Crystal record: AuNiBi2 (P-3m1)

This crystal was built from PdNiBi2 (P-3m1; itself made from PdPtBi2 by substitution) by replacing Pd by Au.

PBE: plane-wave DFT (VASP), gave the structure
MACE-MPA-0: machine-learned potential, relaxed for itself

Computing times, on virtual CPUs of a shared server
Method | k-points | One run
PBE (VASP) | 11×11×7 | not given
r2SCAN (GPAW) | 11×11×7 | 2.4 min on 6 CPUs
MACE-MPA-0 | n/a | under 1 s on 1 CPU
One run is the wall time to compute the 4-atom cell from scratch, at fixed geometry with those k-points, plus any analysis of its bands, orbitals and charges, which differs between methods.

The density of states is a broadened average over interpolated bands, and can be 20% or more from the value at the Fermi level itself. The properties listed below are for a state with no moment on Ni. The Fermi velocity is from interpolated bands, which at times puts it 10 to 20% too low.

The crystal is trigonal (P-3m1). Its primitive cell in POSCAR format:
AuNiBi2
1.0
4.4104 0 0
-2.2052 3.8195 0
0 0 5.4948
Ni Au Bi
1 1 2
Direct
0 0 0
0 0 0.5
0.3333 0.6667 0.2113
0.6667 0.3333 0.7887

Property | PBE | MACE-MPA-0
Formation energy (eV/atom) | −0.057 | −0.071
Volume per atom (Å³) | 23.14 | 23.08
Bulk modulus (GPa) | n/a | 76
Density of states at E_F (states/eV per atom) | 0.48 | n/a
Shear modulus (GPa) | n/a | 27
Debye temperature from elasticity (K) | n/a | 174
Highest phonon at Γ (cm⁻¹) | n/a | 161
Mean Fermi velocity (10⁵ m/s) | 6.1 | n/a

It has no band gap in PBE, and the states at the Fermi level are mainly Ni d and Bi p. Local-orbital vdW-DF-C09 in the program SIESTA disagrees on the formation energy, giving 0.084 eV/atom.

At 0 K, local-orbital vdW-DF-C09 in the program SIESTA finds no imaginary vibration at the zone centre.